Relaxed structures: NaCuO2

In NaCuO2, one Cu atom in 6 was replaced by Zn or Ag. All runs used one cell of 24 atoms, in which the atoms and the lattice relaxed.

Zn substituting for Cu in NaCuO2 (C2/m), 1 in 6, relaxed in PBE (VASP):
{"group": "C2/m", "cell": {"a": 10.603, "b": 8.415, "c": 6.604, "beta": 91.72}, "sites": [["Cu", "2d", 0, 0.5, 0.5], ["Cu", "4g", 0, 0.3359, 0], ["Cu", "4h", 0, 0.1671, 0.5], ["Na", "4i", 0.2486, 0.5, 0.7543], ["Na", "8j", 0.2494, 0.3333, 0.2502], ["O", "4i", 0.1132, 0, 0.5419], ["O", "4i", 0.1148, 0.5, 0.0402], ["O", "8j", 0.1136, 0.3335, 0.5398], ["O", "8j", 0.1175, 0.1749, 0.0381], ["Zn", "2a", 0, 0, 0]]}

Ag substituting for Cu in NaCuO2 (C2/m), 1 in 6, relaxed in PBE (VASP):
{"group": "C2/m", "cell": {"a": 10.651, "b": 8.469, "c": 6.653, "beta": 92.43}, "sites": [["Ag", "2a", 0, 0, 0], ["Cu", "2d", 0, 0.5, 0.5], ["Cu", "4g", 0, 0.3381, 0], ["Cu", "4h", 0, 0.1668, 0.5], ["Na", "4i", 0.2472, 0.5, 0.7528], ["Na", "8j", 0.2498, 0.1663, 0.7464], ["O", "4i", 0.1139, 0, 0.534], ["O", "4i", 0.115, 0.5, 0.0382], ["O", "8j", 0.1134, 0.3335, 0.5367], ["O", "8j", 0.1204, 0.1806, 0.0373]]}
